Computed properties of La3Y3In3Mg2Al (Imm2)

This crystal was modelled from LaYZnAl (F-43m) by replacing 66.7% of the Al by Ga in an ordered pattern, then replacing Ga by Mg, then replacing Zn by In.

Method
The geometry is from r2SCAN (our DFT code, 500 eV cutoff) under symmetry constraints. Values from the hybrid HSE06 (our DFT code), PBEsol (our DFT code) and the machine-learned potential MACE-MPA-0 follow a separate relaxation.

Computing times, on virtual CPUs of a shared AMD EPYC server
Method | k-points | One run
r2SCAN (our DFT code) | 6×6×6 | 2 min on 2 CPUs
PBEsol (our DFT code) | 6×6×6 | 1.8 min on 1 CPU
TM (VASP) | 6×6×6 | not given
HSEsol (our DFT code) | 6×6×6 | 96 s on 12 CPUs
HSE06 (our DFT code) | 6×6×6 | 1.7 min on 12 CPUs
MACE-MPA-0 | n/a | under 1 s on 1 CPU
One run is the wall time to compute the 12-atom cell from scratch, at fixed geometry with those k-points, plus any analysis of its bands, orbitals and charges, which differs between methods.

HSE06 tends to make a metal's bands too wide and its moments too large, so a GGA is often nearer to measurement. The density of states is a broadened average over interpolated bands, and can be 20% or more from the value at the Fermi level itself.

Properties
Property | r2SCAN | HSE06 | PBEsol | MACE-MPA-0
Formation energy (eV/atom) | −0.462 | −0.481 | −0.397 | −0.386
Volume per atom (Å³) | 28.32 | 28.21 | 27.15 | 28.40
Bulk modulus (GPa) | n/a | n/a | 54 | 50
Density of states within 0.4 eV of E_F (states/eV per atom) | 0.60 | 0.48 | 0.70 | n/a
Shear modulus (GPa) | n/a | n/a | 29 | 23
Debye temperature from elasticity (K) | n/a | n/a | 251 | 224
Highest phonon at Γ (cm⁻¹) | 225 | n/a | 224 | 201

It has no band gap in r2SCAN, and the states at the Fermi level are mainly Y d and La d. It has none in HSEsol or HSE06 either.

Stability
At 0 K, r2SCAN finds no imaginary vibration at the zone centre.

Structure
data_La3Y3In3Mg2Al
_symmetry_space_group_name_H-M 'Imm2'
_symmetry_Int_Tables_number 44
_cell_length_a 5.42
_cell_length_b 16.361
_cell_length_c 7.663
_cell_angle_alpha 90
_cell_angle_beta 90
_cell_angle_gamma 90
loop_
_atom_site_label
_atom_site_fract_x
_atom_site_fract_y
_atom_site_fract_z
Mg1 0 0.3318 0.7525
Al1 0 0 0.7456
In1 0 0.3205 0.2458
In2 0 0 0.258
Y1 0 0.163 0.5078
Y2 0 0.5 0.4859
La1 0 0.1576 0.992
La2 0 0.5 0.0144